Sr4Ni3PdSe8 (C2/m)

Sr4Ni3PdSe8 was derived from SrPdSe2 (Cmcm) by replacing 75% of the Pd by Ni in an ordered pattern.

How was it computed?
Structure relaxed by r2SCAN in the program VASP. Also run on that structure: the hybrid HSE06 (VASP). Relaxed separately: PBEsol (VASP).

Computing times, on virtual CPUs of a shared AMD EPYC server
Method | k-points | One run
r2SCAN (VASP) | 5×5×5 | not given
r2SCAN (GPAW) | 5×5×5 | 48 min on 8 CPUs
PBEsol (VASP) | 5×5×5 | not given
HSE06 (VASP) | 3×3×3 | not given
One run is the wall time to compute the 16-atom cell from scratch, at fixed geometry with those k-points, plus any analysis of its bands, orbitals and charges, which differs between methods.

The properties listed below are for a state with no moment on Ni. The density of states is a broadened average over interpolated bands, and can be 20% or more from the value at the Fermi level itself.

Where are the atoms?
The crystal is monoclinic (C2/m). Its primitive cell in fractional coordinates:
a, b, c = 6.945, 8.301, 8.383 Å; α, β, γ = 78.01°, 114.47°, 114.73°
Se 0.1433 0.2783 0.4865
Se 0.6417 0.7728 0.9737
Se 0.3567 0.2217 0.0135
Se 0.8583 0.7272 0.5263
Se 0.8785 0.2217 0.0135
Se 0.3953 0.7272 0.5263
Se 0.6215 0.2783 0.4865
Se 0.1047 0.7728 0.9737
Sr 0.8757 0.5216 0.2299
Sr 0.3719 0.0184 0.7254
Sr 0.6243 0.9784 0.2701
Sr 0.1281 0.4816 0.7746
Pd 0.25 0.25 0.25
Ni 0.75 0.75 0.75
Ni 0.9952 0.9992 0.9912
Ni 0.5048 0.5008 0.5088

What does the calculation predict?
Property | Method and value
Band gap (eV) | r2SCAN gives 0.08, HSE06 gives 1.04, PBEsol gives 0.00
Formation energy (eV/atom) | r2SCAN gives −1.234, PBEsol gives −1.056
Volume per atom (Å³) | r2SCAN gives 24.95, PBEsol gives 23.96
Density of states within 0.4 eV of E_F (states/eV per atom) | PBEsol gives 0.43

The r2SCAN gap is so narrow that the bands may be crossed or inverted.

What is known of its stability?
At 0 K, the machine-learned potential SevenNet-0 finds no imaginary vibration in a supercell of 32 atoms.